Relaxed structures: KAuTe

The amount of Pb in KAuTe was varied, by putting it in place of one Au atom in cells of 54, 24 and 12 atoms. In each cell the atoms and the lattice relaxed.

KAuTe (P63/mmc), relaxed in optB88-vdW (Quantum ESPRESSO):
{"group": "P6_3/mmc", "cell": {"a": 4.778, "c": 9.501}, "sites": [["Au", "2c", "1/3", "2/3", 0.25], ["K", "2a", 0, 0, 0], ["Te", "2d", "1/3", "2/3", 0.75]]}

KAuTe (P63/mmc), relaxed in r2SCAN+rVV10 (VASP):
{"group": "P6_3/mmc", "cell": {"a": 4.698, "c": 9.563}, "sites": [["Au", "2c", "1/3", "2/3", 0.25], ["K", "2a", 0, 0, 0], ["Te", "2d", "1/3", "2/3", 0.75]]}

KAuTe (P63/mmc), relaxed in HSE06 (our DFT code):
{"group": "P6_3/mmc", "cell": {"a": 4.69, "c": 9.927}, "sites": [["Au", "2c", "1/3", "2/3", 0.25], ["K", "2a", 0, 0, 0], ["Te", "2d", "1/3", "2/3", 0.75]]}

Pb substituting for Au in KAuTe (P63/mmc), 5.56% Pb, relaxed in r2SCAN (our DFT code):
{"group": "R3m", "cell": {"a": 14.217, "c": 29.416}, "sites": [["Au", "3a", 0, 0, 0.3051], ["Au", "3a", 0, 0, 0.6392], ["Au", "9b", 0.2213, 0.1106, 0.4727], ["Au", "9b", 0.2215, 0.1107, 0.1372], ["Au", "9b", 0.2221, 0.4443, 0.4745], ["Au", "18c", 0.0019, 0.3371, 0.9724], ["K", "9b", 0.0862, 0.5431, 0.552], ["K", "9b", 0.1065, 0.5533, 0.7239], ["K", "9b", 0.1081, 0.2162, 0.7246], ["K", "9b", 0.1106, 0.2213, 0.3897], ["K", "9b", 0.1108, 0.5554, 0.2227], ["K", "9b", 0.1109, 0.2219, 0.2214], ["Pb", "3a", 0, 0, 0.9406], ["Te", "3a", 0, 0, 0.1376], ["Te", "3a", 0, 0, 0.4731], ["Te", "3a", 0, 0, 0.8103], ["Te", "9b", 0.2191, 0.4383, 0.646], ["Te", "9b", 0.221, 0.1105, 0.3057], ["Te", "9b", 0.2216, 0.1108, 0.6394], ["Te", "18c", 0.0007, 0.3339, 0.1384]]}

Pb substituting for Au in KAuTe (P63/mmc), 5.56% Pb, relaxed in PBEsol (our DFT code):
{"group": "R3m", "cell": {"a": 14.072, "c": 29.304}, "sites": [["Au", "3a", 0, 0, 0.3048], ["Au", "3a", 0, 0, 0.6392], ["Au", "9b", 0.2214, 0.1107, 0.4726], ["Au", "9b", 0.2216, 0.1108, 0.1369], ["Au", "9b", 0.2222, 0.4444, 0.4748], ["Au", "18c", 0.0014, 0.3363, 0.9724], ["K", "9b", 0.085, 0.5425, 0.552], ["K", "9b", 0.1069, 0.5534, 0.7237], ["K", "9b", 0.1078, 0.2155, 0.7248], ["K", "9b", 0.1106, 0.2212, 0.3896], ["K", "9b", 0.1107, 0.5553, 0.2228], ["K", "9b", 0.1109, 0.2219, 0.2213], ["Pb", "3a", 0, 0, 0.9401], ["Te", "3a", 0, 0, 0.1373], ["Te", "3a", 0, 0, 0.4732], ["Te", "3a", 0, 0, 0.8124], ["Te", "9b", 0.2191, 0.4381, 0.6463], ["Te", "9b", 0.221, 0.1105, 0.3056], ["Te", "9b", 0.2217, 0.1109, 0.6395], ["Te", "18c", 0.0007, 0.3339, 0.1382]]}

Pb substituting for Au in KAuTe (P63/mmc), 5.56% Pb, relaxed in HSE06 (our DFT code):
{"group": "R3m", "cell": {"a": 14.193, "c": 29.976}, "sites": [["Au", "3a", 0, 0, 0.3049], ["Au", "3a", 0, 0, 0.6405], ["Au", "9b", 0.2208, 0.1104, 0.1367], ["Au", "9b", 0.2211, 0.1106, 0.4726], ["Au", "9b", 0.2222, 0.1111, 0.809], ["Au", "18c", 0.0022, 0.3311, 0.3061], ["K", "9b", 0.0809, 0.5404, 0.5505], ["K", "9b", 0.1078, 0.5539, 0.7238], ["K", "9b", 0.1083, 0.2165, 0.7258], ["K", "9b", 0.1104, 0.2208, 0.3908], ["K", "9b", 0.1104, 0.5552, 0.8868], ["K", "9b", 0.1108, 0.2217, 0.5556], ["Pb", "3a", 0, 0, 0.9389], ["Te", "3a", 0, 0, 0.1382], ["Te", "3a", 0, 0, 0.4759], ["Te", "3a", 0, 0, 0.8195], ["Te", "9b", 0.2189, 0.4378, 0.6436], ["Te", "9b", 0.2209, 0.1105, 0.305], ["Te", "9b", 0.2213, 0.1107, 0.6411], ["Te", "18c", 0.0001, 0.333, 0.4702]]}

Pb substituting for Au in KAuTe (P63/mmc), 12.5% Pb, spin-polarized, relaxed in r2SCAN (our DFT code):
{"group": "P3m1", "cell": {"a": 9.535, "c": 9.912}, "sites": [["Au", "1c", "2/3", "1/3", 0.7545], ["Au", "3d", 0.1658, 0.3316, 0.7488], ["Au", "3d", 0.5024, 0.0049, 0.2524], ["K", "1b", "1/3", "2/3", 0.4957], ["K", "1b", "1/3", "2/3", 0.9849], ["K", "3d", 0.3363, 0.1681, 0.9961], ["K", "3d", 0.353, 0.1765, 0.5139], ["Pb", "1a", 0, 0, 0.3221], ["Te", "1a", 0, 0, 0.7541], ["Te", "1c", "2/3", "1/3", 0.2602], ["Te", "3d", 0.0012, 0.5006, 0.7509], ["Te", "3d", 0.1744, 0.3489, 0.2259]]}

Pb substituting for Au in KAuTe (P63/mmc), 12.5% Pb, spin-polarized, relaxed in PBEsol (our DFT code):
{"group": "P3m1", "cell": {"a": 9.426, "c": 9.867}, "sites": [["Au", "1c", "2/3", "1/3", 0.7565], ["Au", "3d", 0.166, 0.3319, 0.7479], ["Au", "3d", 0.5011, 0.0023, 0.2502], ["K", "1b", "1/3", "2/3", 0.4936], ["K", "1b", "1/3", "2/3", 0.9867], ["K", "3d", 0.3354, 0.1677, 0.996], ["K", "3d", 0.3596, 0.1798, 0.5137], ["Pb", "1a", 0, 0, 0.3363], ["Te", "1a", 0, 0, 0.746], ["Te", "1c", "2/3", "1/3", 0.2599], ["Te", "3d", 0.0013, 0.5007, 0.7523], ["Te", "3d", 0.172, 0.344, 0.2254]]}

Pb substituting for Au in KAuTe (P63/mmc), 25% Pb, relaxed in r2SCAN (our DFT code):
12
Lattice="4.741 0 0 -2.3705 4.1058 0 0 0 21.2598" pbc="T T T"
Te 2.383 1.36 1.695
Pb 0.012 2.728 3.057
K -2.358 4.097 6.153
Au 2.383 1.36 8.461
Te 0.012 2.728 8.484
K -2.358 4.097 10.98
Te 2.383 1.36 13.342
Au 0.012 2.728 13.346
K -2.358 4.097 15.771
Au 2.383 1.36 18.208
Te 0.012 2.728 18.204
K -2.358 4.097 20.56

Pb substituting for Au in KAuTe (P63/mmc), 25% Pb, relaxed in PBEsol (our DFT code):
12
Lattice="4.688 0 0 -2.344 4.0599 0 0 0 21.1497" pbc="T T T"
Te 2.356 1.345 1.691
Pb 0.012 2.698 3.056
K -2.332 4.051 6.081
Au 2.356 1.345 8.402
Te 0.012 2.698 8.42
K -2.332 4.051 10.895
Te 2.356 1.345 13.274
Au 0.012 2.698 13.275
K -2.332 4.051 15.7
Au 2.356 1.345 18.136
Te 0.012 2.698 18.122
K -2.332 4.051 20.493

Pb substituting for Au in KAuTe (P63/mmc), 25% Pb, relaxed in optB88-vdW (Quantum ESPRESSO):
12
Lattice="4.8004 0 0 -2.4002 4.1572 0 0 0 20.4742" pbc="T T T"
Te 2.413 1.377 1.669
Pb 0.012 2.763 3.01
K -2.388 4.148 5.832
Au 2.413 1.377 8.107
Te 0.012 2.763 8.12
K -2.388 4.148 10.538
Te 2.413 1.377 12.84
Au 0.012 2.763 12.851
K -2.388 4.148 15.199
Au 2.413 1.377 17.561
Te 0.012 2.763 17.565
K -2.388 4.148 19.859

Pb substituting for Au in KAuTe (P63/mmc), 25% Pb, relaxed in r2SCAN+rVV10 (VASP):
12
Lattice="4.7232 0 0 -2.3616 4.0904 0 0 0 20.7857" pbc="T T T"
Te 2.374 1.355 1.655
Pb 0.012 2.718 3.019
K -2.349 4.082 5.987
Au 2.374 1.355 8.281
Te 0.012 2.718 8.297
K -2.349 4.082 10.727
Te 2.374 1.355 13.044
Au 0.012 2.718 13.05
K -2.349 4.082 15.416
Au 2.374 1.355 17.796
Te 0.012 2.718 17.796
K -2.349 4.082 20.111
